Relaxed structures: Fe2Co2PtNi3

In Fe2Co2PtNi3, one Co atom in 8 was replaced by Zn, Ga or Au. All runs used one cell of 32 atoms, in which the atoms and the lattice relaxed.

Zn substituting for Co in Fe2Co2PtNi3 (P4mm), 1 in 8, spin-polarized, relaxed in PBE:
32
Lattice="0 7.3068 0 -7.2259 0 0 3.613 3.6534 7.2079" pbc="T T T"
Fe -3.613 0.06 0.008
Ni -5.418 1.827 0.018
Ni -1.808 1.827 0.018
Fe -3.613 3.594 0.008
Ni -5.422 5.48 0.018
Ni -1.804 5.48 0.018
Ni -3.613 1.827 1.747
Ni 0 1.827 1.723
Ni -5.419 3.654 1.726
Ni -1.807 3.654 1.726
Ni -3.613 5.48 1.708
Ni 0 5.48 1.72
Ni -5.419 7.307 1.726
Ni -1.807 7.307 1.726
Pt -1.796 1.827 3.587
Pt 1.796 1.827 3.587
Fe 0 3.691 3.59
Pt -5.406 5.48 3.578
Pt -1.82 5.48 3.578
Fe 0 7.269 3.59
Fe -3.613 3.648 3.661
Fe -3.613 7.312 3.661
Co -1.829 3.684 5.481
Co 1.829 3.684 5.481
Co -3.613 5.48 5.485
Co 0 5.48 5.464
Co -1.829 7.276 5.481
Co 1.829 7.276 5.481
Co -3.613 9.134 5.478
Zn 0 9.134 5.49
Fe -3.613 3.653 7.174
Fe -3.613 7.308 7.174

Ga substituting for Co in Fe2Co2PtNi3 (P4mm), 1 in 8, spin-polarized, relaxed in PBE:
32
Lattice="0 7.3247 0 -7.2207 0 0 3.6103 3.6623 7.2025" pbc="T T T"
Fe -3.61 0.067 0.011
Ni -5.413 1.831 0.02
Ni -1.808 1.831 0.02
Fe -3.61 3.595 0.011
Ni -5.411 5.494 0.016
Ni -1.809 5.494 0.016
Ni -3.61 1.831 1.748
Ni 0 1.831 1.717
Ni -5.415 3.662 1.725
Ni -1.806 3.662 1.725
Ni -3.61 5.494 1.711
Ni 0 5.494 1.716
Ni -5.415 7.325 1.725
Ni -1.806 7.325 1.725
Pt -1.787 1.831 3.587
Pt 1.787 1.831 3.587
Fe 0 3.713 3.576
Pt -5.398 5.494 3.575
Pt -1.823 5.494 3.575
Fe 0 7.274 3.576
Fe -3.61 3.653 3.66
Fe -3.61 7.334 3.66
Co -1.822 3.699 5.477
Co 1.822 3.699 5.477
Co -3.61 5.494 5.486
Co 0 5.494 5.459
Co -1.822 7.288 5.477
Co 1.822 7.288 5.477
Co -3.61 9.156 5.475
Ga 0 9.156 5.49
Fe -3.61 3.661 7.166
Fe -3.61 7.326 7.166

Au substituting for Co in Fe2Co2PtNi3 (P4mm), 1 in 8, spin-polarized, relaxed in PBE:
32
Lattice="0 7.3102 0 -7.2847 0 0 3.6424 3.6551 7.2413" pbc="T T T"
Fe -3.642 0.104 0.028
Ni -5.474 1.828 0.017
Ni -1.811 1.828 0.017
Fe -3.642 3.551 0.028
Ni -5.517 5.483 0.046
Ni -1.768 5.483 0.046
Ni 0 1.828 1.733
Ni -5.467 3.656 1.734
Ni -1.818 3.656 1.734
Ni -3.642 5.483 1.716
Ni 0 5.483 1.742
Ni -5.467 7.31 1.734
Ni -1.818 7.31 1.734
Ni -3.642 1.828 1.752
Pt -5.432 1.828 3.57
Pt -1.853 1.828 3.57
Fe 0 3.69 3.587
Pt -5.456 5.483 3.594
Pt -1.829 5.483 3.594
Fe 0 7.275 3.587
Fe -3.642 3.668 3.674
Fe -3.642 7.297 3.674
Co -1.878 3.696 5.503
Co 1.878 3.696 5.503
Co -3.642 5.483 5.502
Co 0 5.483 5.485
Co -1.878 7.27 5.503
Co 1.878 7.27 5.503
Co -3.642 9.138 5.495
Au 0 9.138 5.546
Fe -3.642 3.657 7.214
Fe -3.642 7.309 7.214
